Relaxed structures: Al2P

In Al2P, a fraction x of the Al atoms was replaced by Zn. Every composition used one cell of 12 atoms with 8 of these sites, and the atoms and the lattice relaxed.

Al2P (C2/m), relaxed in PBEsol (our DFT code):
{"group": "C2/m", "cell": {"a": 5.535, "b": 3.191, "c": 11.21, "beta": 90.16}, "sites": [["Al", "4i", 0.0001, 0, 0.7761], ["Al", "4i", 0.1668, 0.5, 0.5925], ["P", "4i", 0.1673, 0.5, 0.0637]]}

Al2P (C2/m), relaxed in BEEF-vdW (VASP):
{"group": "C2/m", "cell": {"a": 5.656, "b": 3.265, "c": 10.984, "beta": 90.03}, "sites": [["Al", "4i", 0.0002, 0, 0.7766], ["Al", "4i", 0.1668, 0.5, 0.5926], ["P", "4i", 0.1667, 0.5, 0.0657]]}

Al2P (C2/m), relaxed in r2SCAN (our DFT code):
{"group": "C2/m", "cell": {"a": 5.644, "b": 3.268, "c": 10.917, "beta": 90.06}, "sites": [["Al", "4i", 0.0001, 0, 0.2228], ["Al", "4i", 0.1668, 0.5, 0.4073], ["P", "4i", 0.1666, 0.5, 0.9336]]}

Al2P (C2/m), relaxed in HSE06 (our DFT code):
{"group": "C2/m", "cell": {"a": 5.644, "b": 3.254, "c": 10.98, "beta": 90.08}, "sites": [["Al", "4i", 0.0004, 0, 0.7769], ["Al", "4i", 0.1669, 0.5, 0.5927], ["P", "4i", 0.1669, 0.5, 0.0645]]}

Al2P (C2/m), relaxed in LDA (SIESTA):
{"group": "C2/m", "cell": {"a": 5.598, "b": 3.24, "c": 10.906, "beta": 90.05}, "sites": [["Al", "4i", 0.0001, 0, 0.2236], ["Al", "4i", 0.1668, 0.5, 0.4074], ["P", "4i", 0.1667, 0.5, 0.9339]]}

Al3Zn5P4 (Cm), relaxed in r2SCAN (our DFT code):
{"group": "Cm", "cell": {"a": 22.312, "b": 3.234, "c": 5.589, "beta": 104.46}, "sites": [["Al", "2a", 0.204, 0.5, 0.0465], ["Al", "2a", 0.2052, 0, 0.5292], ["Al", "2a", 0.2972, 0, 0.9664], ["P", "2a", 0.0295, 0.5, 0.1978], ["P", "2a", 0.0315, 0, 0.696], ["P", "2a", 0.4678, 0.5, 0.3009], ["P", "2a", 0.4701, 0, 0.8023], ["Zn", "2a", 0.1144, 0, 0.1146], ["Zn", "2a", 0.1164, 0.5, 0.6135], ["Zn", "2a", 0.2963, 0.5, 0.4612], ["Zn", "2a", 0.3834, 0, 0.3967], ["Zn", "2a", 0.3842, 0.5, 0.8749]]}

Al3Zn5P4 (Cm), relaxed in HSE06 (our DFT code):
{"group": "Cm", "cell": {"a": 22.727, "b": 3.231, "c": 5.576, "beta": 104.19}, "sites": [["Al", "2a", 0.2047, 0.5, 0.0475], ["Al", "2a", 0.2048, 0, 0.5281], ["Al", "2a", 0.2959, 0, 0.9614], ["P", "2a", 0.0286, 0.5, 0.1966], ["P", "2a", 0.0306, 0, 0.6958], ["P", "2a", 0.469, 0.5, 0.3015], ["P", "2a", 0.4712, 0, 0.8029], ["Zn", "2a", 0.1146, 0, 0.1122], ["Zn", "2a", 0.1165, 0.5, 0.6147], ["Zn", "2a", 0.2961, 0.5, 0.4663], ["Zn", "2a", 0.3834, 0, 0.3921], ["Zn", "2a", 0.3846, 0.5, 0.8809]]}

Zn2P (C2/m), relaxed in PBEsol (our DFT code) (doubtful):
{"group": "C2/m", "cell": {"a": 5.442, "b": 3.166, "c": 10.778, "beta": 90.01}, "sites": [["P", "4i", 0.167, 0.5, 0.0623], ["Zn", "4i", 0.0013, 0, 0.2382], ["Zn", "4i", 0.1659, 0.5, 0.5878]]}

Zn2P (C2/m), relaxed in r2SCAN (our DFT code):
{"group": "C2/m", "cell": {"a": 5.516, "b": 3.204, "c": 10.805, "beta": 90.08}, "sites": [["P", "4i", 0.1671, 0.5, 0.0611], ["Zn", "4i", 0.0012, 0, 0.2395], ["Zn", "4i", 0.1659, 0.5, 0.5875]]}

Zn2P (C2/m), relaxed in HSE06 (our DFT code):
{"group": "C2/m", "cell": {"a": 5.481, "b": 3.203, "c": 11.165, "beta": 90.05}, "sites": [["P", "4i", 0.1672, 0.5, 0.0583], ["Zn", "4i", 0.0024, 0, 0.238], ["Zn", "4i", 0.1652, 0.5, 0.5878]]}

Zn2P (C2/m), relaxed in LDA (SIESTA):
{"group": "C2/m", "cell": {"a": 5.281, "b": 3.076, "c": 10.74, "beta": 90.16}, "sites": [["P", "4i", 0.1666, 0.5, 0.9366], ["Zn", "4i", 0.0018, 0, 0.7593], ["Zn", "4i", 0.1659, 0.5, 0.4133]]}
